Crystal record: InGa3Sb4 (Pmm2)

This crystal was built from InAl3Sb4 (Pmm2; itself made from AlSb by substitution) by replacing Al by Ga.

PBE: plane-wave DFT (VASP), gave the structure
PET-OMAD-S: machine-learned potential, relaxed for itself

Computing times, on virtual CPUs of a shared server
Method | k-points | One run
PBE (VASP) | 5×3×4 | 2.2 min on 1 CPU
rSCAN (VASP) | 5×3×4 | 4.1 min on 2 CPUs
PET-OMAD-S | n/a | under 1 s on 1 CPU
One run is the wall time to compute the 8-atom cell from scratch, at fixed geometry with those k-points, plus any analysis of its bands, orbitals and charges, which differs between methods.

data_InGa3Sb4
_symmetry_space_group_name_H-M 'Pmm2'
_symmetry_Int_Tables_number 25
_cell_length_a 4.482
_cell_length_b 8.966
_cell_length_c 6.297
_cell_angle_alpha 90
_cell_angle_beta 90
_cell_angle_gamma 90
loop_
_atom_site_label
_atom_site_fract_x
_atom_site_fract_y
_atom_site_fract_z
Ga1 0.5 0.2574 0.5001
Ga2 0 0.5 0.0014
In1 0 0 0.9995
Sb1 0.5 0 0.7244
Sb2 0 0.261 0.2583
Sb3 0.5 0.5 0.7579

In has 4 Sb at 2.83 to 2.85 Å; Ga has 4 Sb at 2.68 to 2.72 Å.

At 0 K, PET-OMAD-S finds no imaginary vibration in a supercell of 32 atoms.

Method | Formation energy (eV/atom) | Volume per atom (Å³) | Bulk modulus (GPa)
PBE | −0.138 | 31.63 | n/a
PET-OMAD-S | −0.104 | 29.96 | 47

It has no band gap in PBE.